Relaxed structures: YAlN2

A uniaxial stress strained YAlN2 along [1-100]. Positive strain is tensile. Indices refer to the conventional cell of the ordered crystal (P3m1). The atoms and the rest of the lattice relaxed, so that the only stress is the imposed one.

YAlN2 (P3m1), -3% uniaxial strain along [1-100], relaxed in r2SCAN (VASP):
{"group": "Cm", "cell": {"a": 5.82, "b": 3.497, "c": 5.535, "beta": 90.85}, "sites": [["Al", "2a", 0.0013, 0, 0.9906], ["N", "2a", 0.0021, 0, 0.656], ["N", "2a", 0.1693, 0.5, 0.0834], ["Y", "2a", 0.1607, 0.5, 0.5064]]}

YAlN2 (P3m1), -3% uniaxial strain along [1-100], relaxed in PBEsol (Quantum ESPRESSO):
{"group": "Cm", "cell": {"a": 5.812, "b": 3.49, "c": 5.499, "beta": 90.77}, "sites": [["Al", "2a", 0.0013, 0, 0.9921], ["N", "2a", 0.0024, 0, 0.6538], ["N", "2a", 0.1682, 0.5, 0.0838], ["Y", "2a", 0.1613, 0.5, 0.5066]]}

YAlN2 (P3m1), -3% uniaxial strain along [1-100], relaxed in LDA (SIESTA):
{"group": "Cm", "cell": {"a": 5.775, "b": 3.465, "c": 5.465, "beta": 90.85}, "sites": [["Al", "2a", 0.0015, 0, 0.9925], ["N", "2a", 0.0022, 0, 0.6541], ["N", "2a", 0.1685, 0.5, 0.0839], ["Y", "2a", 0.161, 0.5, 0.5059]]}

YAlN2 (P3m1), -1.5% uniaxial strain along [1-100], relaxed in r2SCAN (VASP):
{"group": "Cm", "cell": {"a": 5.91, "b": 3.479, "c": 5.51, "beta": 90.31}, "sites": [["Al", "2a", 0.0002, 0, 0.9909], ["N", "2a", 0.0012, 0, 0.6549], ["N", "2a", 0.1676, 0.5, 0.0827], ["Y", "2a", 0.1643, 0.5, 0.508]]}

YAlN2 (P3m1), -1.5% uniaxial strain along [1-100], relaxed in PBEsol (Quantum ESPRESSO):
{"group": "Cm", "cell": {"a": 5.902, "b": 3.473, "c": 5.471, "beta": 90.28}, "sites": [["Al", "2a", 0.0003, 0, 0.9926], ["N", "2a", 0.0013, 0, 0.6527], ["N", "2a", 0.1672, 0.5, 0.0829], ["Y", "2a", 0.1645, 0.5, 0.5082]]}

YAlN2 (P3m1), -1.5% uniaxial strain along [1-100], relaxed in LDA (SIESTA):
{"group": "Cm", "cell": {"a": 5.864, "b": 3.449, "c": 5.436, "beta": 90.31}, "sites": [["Al", "2a", 0.0004, 0, 0.993], ["N", "2a", 0.0013, 0, 0.6529], ["N", "2a", 0.1672, 0.5, 0.083], ["Y", "2a", 0.1645, 0.5, 0.5075]]}

YAlN2 (P3m1), +1.5% uniaxial strain along [1-100], relaxed in r2SCAN (VASP):
{"group": "Cm", "cell": {"a": 6.09, "b": 3.452, "c": 5.45, "beta": 90.18}, "sites": [["Al", "2a", 0.4996, 0.5, 0.9916], ["N", "2a", 0.0013, 0, 0.6523], ["N", "2a", 0.3342, 0, 0.0811], ["Y", "2a", 0.3316, 0, 0.5114]]}

YAlN2 (P3m1), +1.5% uniaxial strain along [1-100], relaxed in PBEsol (Quantum ESPRESSO):
{"group": "Cm", "cell": {"a": 6.082, "b": 3.449, "c": 5.402, "beta": 90.17}, "sites": [["Al", "2a", 0.4998, 0.5, 0.9936], ["N", "2a", 0.0014, 0, 0.6497], ["N", "2a", 0.3337, 0, 0.0809], ["Y", "2a", 0.3318, 0, 0.5121]]}

YAlN2 (P3m1), +1.5% uniaxial strain along [1-100], relaxed in LDA (SIESTA):
{"group": "Cm", "cell": {"a": 6.043, "b": 3.428, "c": 5.361, "beta": 90.19}, "sites": [["Al", "2a", 0.4999, 0.5, 0.9941], ["N", "2a", 0.0013, 0, 0.6497], ["N", "2a", 0.3337, 0, 0.0809], ["Y", "2a", 0.3317, 0, 0.5117]]}

YAlN2 (P3m1), +3% uniaxial strain along [1-100], relaxed in r2SCAN (VASP):
{"group": "Cm", "cell": {"a": 6.18, "b": 3.441, "c": 5.415, "beta": 90.29}, "sites": [["Al", "2a", 0.4986, 0.5, 0.992], ["N", "2a", 0.0026, 0, 0.6508], ["N", "2a", 0.3352, 0, 0.0803], ["Y", "2a", 0.3303, 0, 0.5134]]}

YAlN2 (P3m1), +3% uniaxial strain along [1-100], relaxed in PBEsol (Quantum ESPRESSO):
{"group": "Cm", "cell": {"a": 6.172, "b": 3.441, "c": 5.361, "beta": 90.27}, "sites": [["Al", "2a", 0.4993, 0.5, 0.9943], ["N", "2a", 0.0027, 0, 0.6479], ["N", "2a", 0.3341, 0, 0.0798], ["Y", "2a", 0.3306, 0, 0.5144]]}

YAlN2 (P3m1), +3% uniaxial strain along [1-100], relaxed in LDA (SIESTA):
{"group": "Cm", "cell": {"a": 6.132, "b": 3.421, "c": 5.317, "beta": 90.31}, "sites": [["Al", "2a", 0.4994, 0.5, 0.9949], ["N", "2a", 0.0027, 0, 0.6478], ["N", "2a", 0.334, 0, 0.0796], ["Y", "2a", 0.3306, 0, 0.5141]]}

YAlN2 (P3m1), +3% uniaxial strain along [1-100], other dimensions held, relaxed in r2SCAN (VASP):
{"group": "Cm", "cell": {"a": 6.18, "b": 3.464, "c": 5.482, "beta": 90.0}, "sites": [["Al", "2a", 0.4983, 0.5, 0.0094], ["N", "2a", 0.0023, 0, 0.3483], ["N", "2a", 0.3346, 0, 0.9186], ["Y", "2a", 0.3315, 0, 0.4873]]}

YAlN2 (P3m1), +3% uniaxial strain along [1-100], other dimensions held, relaxed in PBEsol (Quantum ESPRESSO):
{"group": "Cm", "cell": {"a": 6.172, "b": 3.46, "c": 5.439, "beta": 90.0}, "sites": [["Al", "2a", 0.4989, 0.5, 0.0074], ["N", "2a", 0.0024, 0, 0.3509], ["N", "2a", 0.3337, 0, 0.9185], ["Y", "2a", 0.3316, 0, 0.4867]]}

YAlN2 (P3m1), +3% uniaxial strain along [1-100], other dimensions held, relaxed in LDA (SIESTA):
{"group": "Cm", "cell": {"a": 6.132, "b": 3.437, "c": 5.401, "beta": 90.0}, "sites": [["Al", "2a", 0.499, 0.5, 0.0069], ["N", "2a", 0.0025, 0, 0.3509], ["N", "2a", 0.3335, 0, 0.9184], ["Y", "2a", 0.3316, 0, 0.4874]]}
